Crystal record: CdSnZn2O4 (C2/m)

CdSnZn2O4 was modelled from MgSnZn2O4 (C2/m; itself made from MgZnO2 by substitution) by replacing Mg by Cd.

We optimised the atoms and lattice with plane-wave PBE in VASP, keeping the symmetry. For comparison we relaxed it with the machine-learned potential SevenNet-l3i5.

Computing times, on virtual CPUs of a shared server
Method | k-points | One run
PBE (VASP) | 13×13×6 | 2.4 min on 8 CPUs
SevenNet-l3i5 | n/a | under 1 s on 1 CPU
One run is the wall time to compute the 8-atom cell from scratch, at fixed geometry with those k-points, plus any analysis of its bands, orbitals and charges, which differs between methods.

A machine-learned potential finds that this structure, once disturbed, distorts and gains at least 140 meV per atom.

Band gap (eV): PBE gives 0.84
Formation energy (eV/atom): PBE gives −1.050, SevenNet-l3i5 gives −1.052
Volume per atom (Å³): PBE gives 13.11, SevenNet-l3i5 gives 13.08
Bulk modulus (GPa): SevenNet-l3i5 gives 91

In PBE the gap is indirect; the valence edge is mainly O p and Sn s.

At 0 K, SevenNet-l3i5 finds it unstable, with imaginary vibration at the zone centre (down to 155i cm⁻¹).

The crystal is monoclinic (C2/m). Its primitive cell in extended XYZ format, in Å:
8
Lattice="5.4735 -1.5782 0.1087 5.4735 1.5782 0.1087 -0.8847 0 6.0525" pbc="T T T"
O 6.252 0 5.374
O 8.865 0 4.296
O 1.197 0 1.974
O 3.811 0 0.895
Cd 0 0 0
Zn 2.154 0 4.831
Zn 7.908 0 1.438
Sn 5.031 0 3.135

Zn has 5 O at 2.11 to 2.25 Å; Cd has 6 O at 2.31 to 2.42 Å; Sn has 6 O at 2.51 to 2.55 Å.